Relaxed structures: Pb2ZrSnO6

Biaxial strain was applied to Pb2ZrSnO6 in the (001) plane. Positive strain is tensile. Indices refer to the conventional cell of the ordered crystal (Pm). The atoms and the rest of the lattice relaxed, so that the only stress is the imposed one.

Pb2ZrSnO6 (Pm), -0.75% biaxial strain in the (001) plane, relaxed in r2SCAN (VASP):
{"group": "Pm", "cell": {"a": 4.139, "b": 4.094, "c": 8.354, "beta": 90.82}, "sites": [["O", "1a", 0.5494, 0, 0.7203], ["O", "1a", 0.553, 0, 0.2207], ["O", "1b", 0.0244, 0.5, 0.2216], ["O", "1b", 0.0268, 0.5, 0.7149], ["O", "1b", 0.5398, 0.5, 0.4916], ["O", "1b", 0.5607, 0.5, 0.9826], ["Pb", "1a", 0.9509, 0, 0.02], ["Pb", "1a", 0.9817, 0, 0.5286], ["Sn", "1b", 0.5186, 0.5, 0.7432], ["Zr", "1b", 0.5087, 0.5, 0.2493]]}

Pb2ZrSnO6 (Pm), -0.75% biaxial strain in the (001) plane, relaxed in PBEsol (VASP):
{"group": "Pm", "cell": {"a": 4.126, "b": 4.083, "c": 8.33, "beta": 90.9}, "sites": [["O", "1a", 0.5484, 0, 0.7187], ["O", "1a", 0.5522, 0, 0.221], ["O", "1b", 0.0237, 0.5, 0.221], ["O", "1b", 0.0259, 0.5, 0.713], ["O", "1b", 0.5385, 0.5, 0.4913], ["O", "1b", 0.5611, 0.5, 0.9841], ["Pb", "1a", 0.953, 0, 0.0217], ["Pb", "1a", 0.9837, 0, 0.5283], ["Sn", "1b", 0.5184, 0.5, 0.744], ["Zr", "1b", 0.5089, 0.5, 0.2498]]}

Pb2ZrSnO6 (Pm), +0.75% biaxial strain in the (001) plane, relaxed in r2SCAN (VASP):
{"group": "Pm", "cell": {"a": 4.201, "b": 4.156, "c": 8.249, "beta": 91.0}, "sites": [["O", "1a", 0.5556, 0, 0.2232], ["O", "1a", 0.5559, 0, 0.7236], ["O", "1b", 0.027, 0.5, 0.223], ["O", "1b", 0.0287, 0.5, 0.7162], ["O", "1b", 0.5457, 0.5, 0.491], ["O", "1b", 0.5637, 0.5, 0.9828], ["Pb", "1a", 0.944, 0, 0.0192], ["Pb", "1a", 0.9711, 0, 0.5277], ["Sn", "1b", 0.5167, 0.5, 0.741], ["Zr", "1b", 0.5055, 0.5, 0.2454]]}

Pb2ZrSnO6 (Pm), +0.75% biaxial strain in the (001) plane, relaxed in PBEsol (VASP):
{"group": "Pm", "cell": {"a": 4.189, "b": 4.144, "c": 8.224, "beta": 91.12}, "sites": [["O", "1a", 0.5549, 0, 0.2238], ["O", "1a", 0.5569, 0, 0.7231], ["O", "1b", 0.0258, 0.5, 0.2226], ["O", "1b", 0.0281, 0.5, 0.7142], ["O", "1b", 0.5452, 0.5, 0.4905], ["O", "1b", 0.5642, 0.5, 0.9841], ["Pb", "1a", 0.9449, 0, 0.0206], ["Pb", "1a", 0.9718, 0, 0.527], ["Sn", "1b", 0.5167, 0.5, 0.7415], ["Zr", "1b", 0.5055, 0.5, 0.2456]]}

Pb2ZrSnO6 (Pm), +1.5% biaxial strain in the (001) plane, relaxed in r2SCAN (VASP):
{"group": "Pm", "cell": {"a": 4.232, "b": 4.187, "c": 8.206, "beta": 91.1}, "sites": [["O", "1a", 0.5561, 0, 0.2239], ["O", "1a", 0.5584, 0, 0.7248], ["O", "1b", 0.0285, 0.5, 0.2234], ["O", "1b", 0.03, 0.5, 0.7165], ["O", "1b", 0.5486, 0.5, 0.4907], ["O", "1b", 0.5655, 0.5, 0.9828], ["Pb", "1a", 0.9407, 0, 0.0191], ["Pb", "1a", 0.9668, 0, 0.5276], ["Sn", "1b", 0.5156, 0.5, 0.7402], ["Zr", "1b", 0.5036, 0.5, 0.244]]}

Pb2ZrSnO6 (Pm), +1.5% biaxial strain in the (001) plane, relaxed in PBEsol (VASP):
{"group": "Pm", "cell": {"a": 4.22, "b": 4.175, "c": 8.181, "beta": 91.22}, "sites": [["O", "1a", 0.5553, 0, 0.2247], ["O", "1a", 0.5599, 0, 0.7247], ["O", "1b", 0.0272, 0.5, 0.2231], ["O", "1b", 0.0294, 0.5, 0.7145], ["O", "1b", 0.5483, 0.5, 0.4901], ["O", "1b", 0.5663, 0.5, 0.984], ["Pb", "1a", 0.9413, 0, 0.0204], ["Pb", "1a", 0.967, 0, 0.5268], ["Sn", "1b", 0.5158, 0.5, 0.7405], ["Zr", "1b", 0.5036, 0.5, 0.2441]]}

Pb2ZrSnO6 (Pm), +1.5% biaxial strain in the (001) plane, other dimensions held, relaxed in r2SCAN (VASP):
{"group": "Pm", "cell": {"a": 4.232, "b": 4.187, "c": 8.298, "beta": 90.93}, "sites": [["O", "1a", 0.5552, 0, 0.2231], ["O", "1a", 0.5576, 0, 0.7233], ["O", "1b", 0.0288, 0.5, 0.2229], ["O", "1b", 0.0302, 0.5, 0.7149], ["O", "1b", 0.5471, 0.5, 0.4905], ["O", "1b", 0.5657, 0.5, 0.9821], ["Pb", "1a", 0.9391, 0, 0.0206], ["Pb", "1a", 0.9689, 0, 0.5295], ["Sn", "1b", 0.5169, 0.5, 0.7405], ["Zr", "1b", 0.5046, 0.5, 0.2455]]}

Pb2ZrSnO6 (Pm), +1.5% biaxial strain in the (001) plane, other dimensions held, relaxed in PBEsol (VASP):
{"group": "Pm", "cell": {"a": 4.22, "b": 4.175, "c": 8.273, "beta": 91.02}, "sites": [["O", "1a", 0.554, 0, 0.2238], ["O", "1a", 0.5585, 0, 0.7229], ["O", "1b", 0.0275, 0.5, 0.2225], ["O", "1b", 0.0295, 0.5, 0.7128], ["O", "1b", 0.5466, 0.5, 0.4899], ["O", "1b", 0.5662, 0.5, 0.9835], ["Pb", "1a", 0.9402, 0, 0.0222], ["Pb", "1a", 0.9696, 0, 0.5288], ["Sn", "1b", 0.5171, 0.5, 0.741], ["Zr", "1b", 0.5048, 0.5, 0.2456]]}
